Orthorhombic ZrV2W3 from first principles

ZrV2W3 was derived from TaV2W3 (Cmmm; itself made from VW by substitution) by replacing Ta by Zr.

Method
VASP relaxed the cell in LDA, with PBE PAW potentials (V_sv, Zr_sv, W_sv), a 500 eV cutoff, Gaussian smearing of 0.1 eV. A copy was also relaxed with the machine-learned potential SevenNet-l3i5.

Computing times, on virtual CPUs of a shared server
Method | k-points | One run
LDA (VASP) | 14×14×3 | 2.6 min on 2 CPUs
SevenNet-l3i5 | n/a | under 1 s on 1 CPU
One run is the wall time to compute the 6-atom cell from scratch, at fixed geometry with those k-points, plus any analysis of its bands, orbitals and charges, which differs between methods.

The density of states is a broadened average over interpolated bands, and can be 20% or more from the value at the Fermi level itself.

Properties
Property | Method and value
Formation energy (eV/atom) | LDA gives 0.019, SevenNet-l3i5 gives 0.008
Volume per atom (Å³) | LDA gives 15.20, SevenNet-l3i5 gives 16.36
Bulk modulus (GPa) | SevenNet-l3i5 gives 227
Density of states at E_F (states/eV per atom) | LDA gives 0.90

It has no band gap in LDA, and the states at the Fermi level are mainly V d and W d.

Stability
At 0 K, SevenNet-l3i5 finds it unstable, with imaginary vibration in a supercell of 24 atoms (down to 31i cm⁻¹).

Structure
{"space_group": "Cmmm (No. 65)", "abc_angstrom": [3.092, 4.494, 13.125], "angles": [90, 90, 90], "sites": [["V", "4k", 0, 0, 0.3425], ["Zr", "2a", 0, 0, 0], ["W", "2c", 0, 0.5, 0.5], ["W", "4l", 0, 0.5, 0.187]]}